Relaxed structures: TiTaMo3

In TiTaMo3, a fraction x of the Ti atoms was replaced by Zr. Every composition used one cell of 10 atoms with 2 of these sites, and the atoms and the lattice relaxed.

ZrTiTa2Mo6 (Amm2), relaxed in PBEsol:
{"group": "Amm2", "cell": {"a": 3.174, "b": 4.588, "c": 22.331}, "sites": [["Mo", "2a", 0, 0, 0.2018], ["Mo", "2a", 0, 0, 0.4019], ["Mo", "2a", 0, 0, 0.9961], ["Mo", "2b", 0.5, 0, 0.4969], ["Mo", "2b", 0.5, 0, 0.701], ["Mo", "2b", 0.5, 0, 0.9016], ["Ta", "2a", 0, 0, 0.8008], ["Ta", "2b", 0.5, 0, 0.3009], ["Ti", "2a", 0, 0, 0.5994], ["Zr", "2b", 0.5, 0, 0.0997]]}

ZrTaMo3 (Fmm2), relaxed in r2SCAN:
{"group": "Fmm2", "cell": {"a": 3.217, "b": 4.708, "c": 22.621}, "sites": [["Mo", "4a", 0, 0, 0.007], ["Mo", "4a", 0, 0, 0.5993], ["Mo", "4a", 0, 0, 0.7951], ["Ta", "4a", 0, 0, 0.1983], ["Zr", "4a", 0, 0, 0.4003]]}

ZrTaMo3 (Fmm2), relaxed in PBEsol:
{"group": "Fmm2", "cell": {"a": 3.19, "b": 4.652, "c": 22.52}, "sites": [["Mo", "4a", 0, 0, 0.0065], ["Mo", "4a", 0, 0, 0.5992], ["Mo", "4a", 0, 0, 0.7956], ["Ta", "4a", 0, 0, 0.1983], ["Zr", "4a", 0, 0, 0.4004]]}
